Computed properties of Fe14CoPb (Cmmm)

Fe14CoPb was modelled from Fe14CoGa (Cmmm) by replacing Ga by Pb.

We optimised the atoms and lattice with plane-wave PBEsol in VASP, keeping the symmetry. We then ran r2SCAN (VASP) on the result. For comparison we relaxed it with the machine-learned potential PET-OMat-S.

Computing times, on virtual CPUs of a shared Intel Xeon server
Method | k-points | One run
PBEsol (VASP) | 7×7×4 | 3.8 min on 12 CPUs
r2SCAN (VASP) | 7×7×4 | 7.3 min on 16 CPUs
PET-OMat-S | n/a | under 1 s on 1 CPU
One run is the wall time to compute the 16-atom cell from scratch, at fixed geometry with those k-points, plus any analysis of its bands, orbitals and charges, which differs between methods.

The density of states is a broadened average over interpolated bands, and can be 20% or more from the value at the Fermi level itself. The spins were started parallel, and another order may lie lower.

Property | PBEsol | PET-OMat-S | r2SCAN
Formation energy (eV/atom) | 0.151 | 0.141 | n/a
Spin moment per atom (μB) | 2.15 | n/a | 2.38
Volume per atom (Å³) | 11.73 | 12.30 | n/a
Bulk modulus (GPa) | n/a | 132 | n/a
Density of states within 0.4 eV of E_F (states/eV per atom) | 0.91 | n/a | 0.54

It has no band gap in PBEsol, and the states at the Fermi level are mainly Fe d.

At 0 K, PET-OMat-S finds no imaginary vibration in a supercell of 64 atoms. In PBEsol it is unstable against its elements.

The crystal is orthorhombic (Cmmm). Its primitive cell in extended XYZ format, in Å:
16
Lattice="2.8819 -4.0529 0 2.8819 4.0529 0 0 0 8.0334" pbc="T T T"
Fe 0 0 0
Fe 2.882 0 0
Fe 1.441 2.026 0
Fe 1.441 -2.026 0
Fe 1.441 2.026 4.017
Fe 1.441 -2.026 4.017
Fe 2.882 -2.03 1.976
Fe 2.882 2.03 6.058
Fe 2.882 2.03 1.976
Fe 2.882 -2.03 6.058
Fe 1.51 0 1.908
Fe 4.254 0 6.126
Fe 4.254 0 1.908
Fe 1.51 0 6.126
Co 2.882 0 4.017
Pb 0 0 4.017